Relaxed structures: LaSF

In LaSF, every S atom was replaced by Se or Te. Each began in the structure of LaSF, and the atoms and the lattice relaxed within its symmetry.

LaSF (P4/nmm), relaxed in SOGGA (VASP):
{"group": "P4/nmm", "origin": 2, "cell": {"a": 3.988, "c": 6.873}, "sites": [["F", "2a", 0.25, 0.75, 0], ["La", "2c", 0.25, 0.25, 0.7694], ["S", "2c", 0.25, 0.25, 0.3501]]}

LaSF (P4/nmm), relaxed in LDA (Quantum ESPRESSO):
{"group": "P4/nmm", "origin": 2, "cell": {"a": 3.977, "c": 6.815}, "sites": [["F", "2a", 0.25, 0.75, 0], ["La", "2c", 0.25, 0.25, 0.7712], ["S", "2c", 0.25, 0.25, 0.3488]]}

LaSeF (P4/nmm), relaxed in SOGGA (VASP):
{"group": "P4/nmm", "origin": 2, "cell": {"a": 4.085, "c": 7.082}, "sites": [["F", "2a", 0.25, 0.75, 0], ["La", "2c", 0.25, 0.25, 0.7817], ["Se", "2c", 0.25, 0.25, 0.352]]}

LaSeF (P4/nmm), relaxed in LDA (Quantum ESPRESSO):
{"group": "P4/nmm", "origin": 2, "cell": {"a": 4.075, "c": 7.003}, "sites": [["F", "2a", 0.25, 0.75, 0], ["La", "2c", 0.25, 0.25, 0.7833], ["Se", "2c", 0.25, 0.25, 0.3501]]}

LaTeF (P4/nmm), relaxed in SOGGA (VASP):
{"group": "P4/nmm", "origin": 2, "cell": {"a": 4.231, "c": 7.503}, "sites": [["F", "2a", 0.25, 0.75, 0], ["La", "2c", 0.25, 0.25, 0.8029], ["Te", "2c", 0.25, 0.25, 0.3588]]}

LaTeF (P4/nmm), relaxed in LDA (Quantum ESPRESSO):
{"group": "P4/nmm", "origin": 2, "cell": {"a": 4.228, "c": 7.413}, "sites": [["F", "2a", 0.25, 0.75, 0], ["La", "2c", 0.25, 0.25, 0.8053], ["Te", "2c", 0.25, 0.25, 0.3557]]}

LaSeF (P4/nmm), held on the lattice of LaSF, relaxed in r2SCAN (VASP):
{"group": "P4/nmm", "origin": 2, "cell": {"a": 4.049, "c": 6.966}, "sites": [["F", "2a", 0.25, 0.75, 0], ["La", "2c", 0.25, 0.25, 0.781], ["Se", "2c", 0.25, 0.25, 0.3501]]}

LaSeF (P4/nmm), held on the lattice of LaSF, relaxed in PBEsol (VASP):
{"group": "P4/nmm", "origin": 2, "cell": {"a": 4.001, "c": 6.898}, "sites": [["F", "2a", 0.25, 0.75, 0], ["La", "2c", 0.25, 0.25, 0.7813], ["Se", "2c", 0.25, 0.25, 0.3523]]}

LaSeF (P4/nmm), held on the lattice of LaSF, relaxed in SOGGA (VASP):
{"group": "P4/nmm", "origin": 2, "cell": {"a": 3.988, "c": 6.873}, "sites": [["F", "2a", 0.25, 0.75, 0], ["La", "2c", 0.25, 0.25, 0.7812], ["Se", "2c", 0.25, 0.25, 0.3527]]}

LaSeF (P4/nmm), held on the lattice of LaSF, relaxed in LDA (Quantum ESPRESSO):
{"group": "P4/nmm", "origin": 2, "cell": {"a": 3.977, "c": 6.814}, "sites": [["F", "2a", 0.25, 0.75, 0], ["La", "2c", 0.25, 0.25, 0.7825], ["Se", "2c", 0.25, 0.25, 0.3511]]}
